Relaxed structures: RuS2

The crystal structure of RuS2 was changed from pyrite to P1, Pnnm or R-3m. The composition was held, and the atoms and the lattice relaxed within each structure's symmetry.

RuS2 (Pnnm), relaxed in r2SCAN+D3(BJ) (our DFT code):
{"group": "Pnnm", "cell": {"a": 4.541, "b": 5.626, "c": 3.564}, "sites": [["Ru", "2a", 0, 0, 0], ["S", "4g", 0.1964, 0.3825, 0]]}

RuS2 (Pnnm), relaxed in PBE+D3(BJ) (VASP):
{"group": "Pnnm", "cell": {"a": 4.521, "b": 5.616, "c": 3.564}, "sites": [["Ru", "2a", 0, 0, 0], ["S", "4g", 0.1982, 0.3816, 0]]}
